Lu4Sn3PbO14 (R-3m)

This crystal was derived from Lu2Sn2O7 (Fd-3m) by replacing 25% of the Sn by Ge in an ordered pattern, then replacing Ge by Pb.

How was it computed?
VASP relaxed the cell in HSE06, with PBE PAW potentials (O, Sn_d, Lu, Pb_d), a 520 eV cutoff, Gaussian smearing of 0.02 eV, 25% exact exchange screened at 0.2 1/Å, and energies, forces and stresses corrected to twice the k-points along each axis by r2SCAN's change. A copy was also relaxed with r2SCAN (VASP) and the machine-learned potential MACE-MPA-0.

Computing times, on virtual CPUs of a shared AMD EPYC server
Method | k-points | One run
HSE06 (VASP) | 2×2×2 | 19 min on 16 CPUs
r2SCAN (VASP) | 4×4×4 | 3.2 min on 16 CPUs
LAK (VASP) | 4×4×4 | 5 min on 6 CPUs
TM (VASP) | 4×4×4 | 4.5 min on 8 CPUs
HSE06+BSE (VASP) | 4×4×4 | 56 min on 16 CPUs
MACE-MPA-0 | n/a | under 1 s on 1 CPU
One run is the wall time to compute the 22-atom cell from scratch, at fixed geometry with those k-points, plus any analysis of its bands, orbitals and charges, which differs between methods. Semilocal runs correct the energies, forces and stresses of HSE06 (VASP) for a coarse k-mesh, and a single run's time leaves them out. The time of a method with +BSE in its name includes its semilocal bands and screening, but not the run whose gap it borrows.

Spin-orbit coupling is left out of the properties listed below, though the crystal holds Pb. The HSE06 k-mesh is coarse, which can put its gap about 0.05 eV off.

Where are the atoms?
data_Lu4Sn3PbO14
_symmetry_space_group_name_H-M 'R-3m'
_symmetry_Int_Tables_number 166
_cell_length_a 7.348
_cell_length_b 7.348
_cell_length_c 17.933
_cell_angle_alpha 90
_cell_angle_beta 90
_cell_angle_gamma 120
loop_
_atom_site_label
_atom_site_fract_x
_atom_site_fract_y
_atom_site_fract_z
O1 0 0 0.3762
O2 0.3001 0.15 0.0528
O3 0.1422 0.2843 0.1931
Pb1 0 0 0
Sn1 0 0.5 0.5
Lu1 0 0 0.5
Lu2 0 0.5 0

What does the calculation predict?
Property | HSE06 | r2SCAN | MACE-MPA-0
Band gap (eV) | 3.59 | 2.53 | n/a
Formation energy (eV/atom) | −2.526 | −2.696 | −2.630
Volume per atom (Å³) | 12.70 | 12.74 | 12.77
Bulk modulus (GPa) | n/a | n/a | 187
Harmonic-mean electron mass (m_e) | n/a | 0.383 | n/a

In HSE06 the gap is direct; the valence edge is mainly O p; the conduction edge is mainly O p, O s and Pb s. Excitons were added by the Bethe-Salpeter equation (HSE06+BSE, in VASP), on r2SCAN bands moved rigidly to the gap of HSE06. The equation's k-mesh and limited bands can put its refractive index 5% off, or 10% near the absorption edge. HSE06's gap is often 1 to 3 eV too narrow in a wide-gap crystal, and about 1 eV in a thin film, which puts the excitons too low by as much, and an index up to 15% too high. In HSE06+BSE, the mean refractive index at 589 nm is 2.11.

What is known of its stability?
At 0 K, MACE-MPA-0 finds no imaginary vibration at the zone centre.